Relaxed structures: Cs2HfO3

The crystal structure of Cs2HfO3 was changed from P21/c to Cmce or Cmcm. The composition was held, and the atoms and the lattice relaxed within each structure's symmetry.

Cs2HfO3 (P21/c), relaxed in r2SCAN:
{"group": "P2_1/c", "cell": {"a": 7.176, "b": 14.713, "c": 18.302, "beta": 106.38}, "sites": [["Cs", "4e", 0.0345, 0.6219, 0.4198], ["Cs", "4e", 0.0988, 0.1934, 0.2968], ["Cs", "4e", 0.1188, 0.6153, 0.8635], ["Cs", "4e", 0.2662, 0.0901, 0.5236], ["Cs", "4e", 0.3369, 0.0046, 0.7799], ["Cs", "4e", 0.4087, 0.129, 0.999], ["Hf", "4e", 0.1729, 0.6151, 0.634], ["Hf", "4e", 0.2767, 0.6504, 0.1], ["Hf", "4e", 0.484, 0.7487, 0.286], ["O", "4e", 0.0729, 0.0716, 0.8614], ["O", "4e", 0.1017, 0.56, 0.1163], ["O", "4e", 0.1253, 0.7332, 0.5772], ["O", "4e", 0.2531, 0.2286, 0.6566], ["O", "4e", 0.2902, 0.5316, 0.5803], ["O", "4e", 0.3302, 0.6924, 0.3431], ["O", "4e", 0.3454, 0.6378, 0.7398], ["O", "4e", 0.3782, 0.6135, 0.0195], ["O", "4e", 0.4873, 0.6682, 0.1981]]}

Cs2HfO3 (P21/c), relaxed in PBEsol:
{"group": "P2_1/c", "cell": {"a": 7.086, "b": 14.625, "c": 18.106, "beta": 106.09}, "sites": [["Cs", "4e", 0.0333, 0.6207, 0.4202], ["Cs", "4e", 0.0952, 0.193, 0.295], ["Cs", "4e", 0.1151, 0.6171, 0.8637], ["Cs", "4e", 0.2665, 0.0894, 0.5226], ["Cs", "4e", 0.3379, 0.0049, 0.7799], ["Cs", "4e", 0.4092, 0.1271, 0.9998], ["Hf", "4e", 0.172, 0.6158, 0.6337], ["Hf", "4e", 0.2756, 0.6494, 0.0998], ["Hf", "4e", 0.4831, 0.7478, 0.286], ["O", "4e", 0.0766, 0.0703, 0.8629], ["O", "4e", 0.0992, 0.5589, 0.1178], ["O", "4e", 0.1224, 0.7341, 0.5762], ["O", "4e", 0.2519, 0.23, 0.6551], ["O", "4e", 0.2929, 0.5321, 0.5796], ["O", "4e", 0.3263, 0.6898, 0.3429], ["O", "4e", 0.3437, 0.6378, 0.7407], ["O", "4e", 0.3738, 0.6103, 0.0176], ["O", "4e", 0.4908, 0.6673, 0.1977]]}

Cs2HfO3 (P21/c), relaxed in r2SCAN+D3(BJ):
{"group": "P2_1/c", "cell": {"a": 7.144, "b": 14.596, "c": 18.211, "beta": 106.43}, "sites": [["Cs", "4e", 0.0351, 0.6228, 0.4201], ["Cs", "4e", 0.0963, 0.1929, 0.2963], ["Cs", "4e", 0.1202, 0.6139, 0.8629], ["Cs", "4e", 0.2636, 0.0914, 0.5233], ["Cs", "4e", 0.3367, 0.0047, 0.7796], ["Cs", "4e", 0.409, 0.1302, 0.9983], ["Hf", "4e", 0.1728, 0.6144, 0.634], ["Hf", "4e", 0.2785, 0.6501, 0.0997], ["Hf", "4e", 0.4859, 0.7489, 0.2864], ["O", "4e", 0.0739, 0.0711, 0.861], ["O", "4e", 0.1033, 0.5589, 0.1161], ["O", "4e", 0.1245, 0.7332, 0.5768], ["O", "4e", 0.2504, 0.2279, 0.6557], ["O", "4e", 0.2898, 0.5301, 0.58], ["O", "4e", 0.3308, 0.6922, 0.3434], ["O", "4e", 0.3464, 0.6368, 0.7403], ["O", "4e", 0.3801, 0.6137, 0.0187], ["O", "4e", 0.4904, 0.668, 0.1982]]}

Cs2HfO3 (Cmce), relaxed in r2SCAN:
{"group": "Cmce", "cell": {"a": 6.446, "b": 12.843, "c": 14.29}, "sites": [["Cs", "8f", 0, 0.0579, 0.1309], ["Cs", "8f", 0, 0.127, 0.5732], ["Hf", "8f", 0, 0.2452, 0.3288], ["O", "8e", 0.25, 0.2264, 0.75], ["O", "8f", 0, 0.1025, 0.3655], ["O", "8f", 0, 0.1662, 0.9361]]}

Cs2HfO3 (Cmce), relaxed in PBEsol:
{"group": "Cmce", "cell": {"a": 6.419, "b": 12.684, "c": 14.172}, "sites": [["Cs", "8f", 0, 0.059, 0.1296], ["Cs", "8f", 0, 0.1273, 0.5744], ["Hf", "8f", 0, 0.2446, 0.3297], ["O", "8e", 0.25, 0.2278, 0.75], ["O", "8f", 0, 0.1008, 0.3688], ["O", "8f", 0, 0.1641, 0.9368]]}

Cs2HfO3 (Cmcm), relaxed in r2SCAN:
{"group": "Cmcm", "cell": {"a": 11.332, "b": 7.737, "c": 5.892}, "sites": [["Cs", "8g", 0.1628, 0.354, 0.75], ["Hf", "4c", 0, 0.0818, 0.25], ["O", "4c", 0, 0.3285, 0.25], ["O", "8e", 0.1169, 0, 0]]}

Cs2HfO3 (Cmcm), relaxed in PBEsol:
{"group": "Cmcm", "cell": {"a": 11.207, "b": 7.626, "c": 5.858}, "sites": [["Cs", "8g", 0.1625, 0.3547, 0.75], ["Hf", "4c", 0, 0.0829, 0.25], ["O", "4c", 0, 0.3332, 0.25], ["O", "8e", 0.1183, 0, 0]]}

Cs2HfO3 (Cmcm), relaxed in r2SCAN+D3(BJ):
{"group": "Cmcm", "cell": {"a": 11.273, "b": 7.688, "c": 5.876}, "sites": [["Cs", "8g", 0.1629, 0.3543, 0.75], ["Hf", "4c", 0, 0.0823, 0.25], ["O", "4c", 0, 0.3304, 0.25], ["O", "8e", 0.1175, 0, 0]]}
